Relaxed structures: LiNbO3

In LiNbO3, every Nb atom was replaced by Ta or Bi. Each began in the structure of LiNbO3, and the atoms and the lattice relaxed within its symmetry.

LiTaO3 (R-3c), unstable to distortion according to a learned potential, relaxed in PBE (VASP):
{"group": "R-3c", "cell": {"a": 5.228, "c": 13.816}, "sites": [["Li", "6a", 0, 0, 0.25], ["O", "18e", 0, 0.3803, 0.75], ["Ta", "6b", 0, 0, 0]]}

LiTaO3 (R-3c), unstable to distortion according to a learned potential, relaxed in WC (SIESTA):
{"group": "R-3c", "cell": {"a": 5.211, "c": 13.578}, "sites": [["Li", "6a", 0, 0, 0.25], ["O", "18e", 0, 0.3822, 0.75], ["Ta", "6b", 0, 0, 0]]}

LiBiO3 (R-3c), relaxed in WC (SIESTA):
{"group": "R-3c", "cell": {"a": 5.518, "c": 14.177}, "sites": [["Bi", "6b", 0, 0, 0], ["Li", "6a", 0, 0, 0.25], ["O", "18e", 0, 0.3484, 0.75]]}

LiBiO3 (R-3c), held on the lattice of LiNbO3, relaxed in PBE (VASP):
{"group": "R-3c", "cell": {"a": 5.222, "c": 13.783}, "sites": [["Bi", "6b", 0, 0, 0], ["Li", "6a", 0, 0, 0.25], ["O", "18e", 0, 0.3432, 0.25]]}

LiBiO3 (R-3c), held on the lattice of LiNbO3, relaxed in WC (SIESTA):
{"group": "R-3c", "cell": {"a": 5.222, "c": 13.589}, "sites": [["Bi", "6b", 0, 0, 0], ["Li", "6a", 0, 0, 0.25], ["O", "18e", 0, 0.3373, 0.75]]}
